Relaxed structures: InGaB2P4

In InGaB2P4, every P atom was replaced by N, As or Sb. Each began in the structure of InGaB2P4, and the atoms and the lattice relaxed within its symmetry.

InGaB2N4 (P1), relaxed in PBEsol (VASP) (doubtful: the result may have an error that comes from the set-up or the analysis):
24
Lattice="2.8778 -2.8777 -4.4306 -2.8767 2.8767 -4.4293 2.8702 5.7474 0.0003" pbc="T T T"
N 1.357 2.85 -7.468
B -1.416 1.445 -6.662
B 1.43 4.332 -6.665
B 1.427 -1.42 -6.623
B 1.394 1.389 -6.643
N 0.009 4.327 -5.915
N -0.018 1.368 -5.82
N 2.853 1.361 -5.825
N 2.85 4.37 -5.822
Ga 2.887 -2.844 -4.424
Ga 0.005 -0.004 -4.432
Ga 2.862 -0.007 -4.43
In -0.01 2.876 -4.428
In 2.875 2.863 -4.427
In 0.001 5.784 -4.427
N 1.435 0.027 -3.139
N 4.387 2.887 -3.055
N -1.511 2.856 -3.03
N 1.508 5.766 -3.012
N 1.436 2.908 -2.934
B 1.455 1.477 -2.212
B 1.457 4.328 -2.191
N 2.909 4.419 -1.391
N 0.009 1.45 -1.294

InGaB2Sb4 (P1), relaxed in PBEsol (VASP) (doubtful: the result may have an error that comes from the set-up or the analysis):
24
Lattice="4.0191 -4.0218 -5.9715 -4.0195 4.0217 -5.9717 4.0176 8.0417 0.0001" pbc="T T T"
Ga 0.013 0.025 -11.933
Sb 1.946 4.011 -10.187
B 1.969 1.974 -8.955
B 2.027 6.058 -9.007
B 2.025 -1.986 -8.916
Sb 0.01 6.053 -7.822
Sb -0.016 1.959 -7.7
Sb 3.999 1.951 -7.728
Sb 3.999 6.082 -7.721
Ga 4.026 0.018 -5.969
In 3.982 4.011 -5.964
In 0.024 4.059 -5.972
Ga 3.998 8.032 -5.977
In 0.01 8.059 -5.973
Sb 2.002 0.022 -4.321
Sb 6.089 4.043 -4.258
Sb -2.063 4.014 -4.231
Sb 2.075 8.06 -4.19
Sb 2.003 4.051 -4.105
B 2.029 -1.976 -3.022
B 1.974 1.996 -2.983
B 2.028 6.073 -2.93
Sb 0.008 2.025 -1.651
Sb 4.052 6.135 -1.738

InGaB2As4 (P1), held on the lattice of InGaB2P4, relaxed in r2SCAN (VASP) (doubtful: the result may have an error that comes from the set-up or the analysis):
24
Lattice="3.5413 -3.5426 -5.3472 -3.5416 3.5421 -5.3472 3.5319 7.0751 0.0004" pbc="T T T"
As 1.702 3.516 -9.094
B 1.787 5.33 -8.082
B 1.79 -1.752 -7.97
B 1.726 1.726 -8.016
As 0.007 5.328 -7.063
As -0.025 1.714 -6.922
As 3.512 1.703 -6.947
As 3.512 5.359 -6.946
In 0.01 7.087 -5.353
Ga 3.498 7.064 -5.354
Ga 3.552 0.019 -5.344
In 3.486 3.528 -5.336
Ga -3.517 3.559 -5.334
In 0.029 3.586 -5.349
As 1.757 0.023 -3.866
As -1.823 3.522 -3.755
As 5.373 3.559 -3.796
As 1.832 7.094 -3.711
As 1.756 3.572 -3.619
B 1.788 -1.736 -2.718
B 1.728 1.751 -2.673
B 1.782 5.351 -2.607
As 3.574 5.415 -1.585
As 0.01 1.78 -1.486

InGaB2As4 (P1), held on the lattice of InGaB2P4, relaxed in PBEsol (VASP) (doubtful: the result may have an error that comes from the set-up or the analysis):
24
Lattice="3.5215 -3.5227 -5.3331 -3.5214 3.5226 -5.333 3.5102 7.034 0" pbc="T T T"
As 1.694 3.49 -9.062
B 1.78 5.3 -8.074
B 1.717 1.715 -7.991
B 1.785 -1.743 -7.946
As 0.005 5.301 -7.071
As -0.025 1.709 -6.906
As 3.492 1.696 -6.933
As 3.49 5.331 -6.942
Ga 3.535 0.023 -5.329
Ga -3.492 3.536 -5.319
In 3.447 3.514 -5.319
In 0.034 3.583 -5.338
In 0.016 7.033 -5.337
Ga 3.467 7.02 -5.343
As 1.743 0.019 -3.856
As 5.339 3.542 -3.789
As -1.81 3.501 -3.737
As 1.826 7.052 -3.685
As 1.736 3.553 -3.587
B 1.781 -1.724 -2.715
B 1.705 1.729 -2.67
B 1.775 5.324 -2.586
As 3.563 5.38 -1.584
As 0.009 1.768 -1.483
